Crystal record: BaLaAu4 (I-4m2)

The starting structure is a calculated one from the Alexandria database (agm005782639).

Structure relaxed by r2SCAN in our DFT code. Also run on that structure: the hybrid HSE06 (our DFT code). Relaxed separately: PBEsol (our DFT code) and the machine-learned potential SevenNet-l3i5.

Computing times, on virtual CPUs of a shared AMD EPYC server
Method | k-points | One run
r2SCAN (our DFT code) | 9×9×9 | 90 s on 1 CPU
r2SCAN (VASP) | 9×9×9 | not given
PBEsol (our DFT code) | 9×9×9 | 54 s on 1 CPU
MS1 (VASP) | 9×9×9 | not given
r2SCAN+SOC (our DFT code) | 9×9×9 | 2.1 min on 2 CPUs
HSE06 (our DFT code) | 9×9×9 | 1.7 min on 16 CPUs
HISS (our DFT code) | 9×9×9 | 89 s on 16 CPUs
SevenNet-l3i5 | n/a | under 1 s on 1 CPU
One run is the wall time to compute the 6-atom cell from scratch, at fixed geometry with those k-points, plus any analysis of its bands, orbitals and charges, which differs between methods.

HSE06 tends to make a metal's bands too wide and its moments too large, so a GGA is often nearer to measurement. The density of states is a broadened average over interpolated bands, and can be 20% or more from the value at the Fermi level itself.

Property | r2SCAN | HSE06 | PBEsol | SevenNet-l3i5
Formation energy (eV/atom) | −0.776 | n/a | −0.650 | −0.700
Volume per atom (Å³) | 26.94 | n/a | 25.89 | 27.85
Density of states at E_F (states/eV per atom) | 0.52 | 0.45 | 0.54 | n/a
Highest phonon at Γ (cm⁻¹) | n/a | n/a | 153 | 146

It has no band gap in r2SCAN. It has none in HSE06 or HISS either.

At 0 K, PBEsol finds almost no stiffness against one strain.

Tetragonal, I-4m2 (No. 119), with a = 4.258 Å, c = 17.829 Å
Ba 2a (0, 0, 0)
La 2c (0, 1/2, 1/4)
Au 4e (0, 0, 0.4216), 4f (1/2, 0, 0.1740)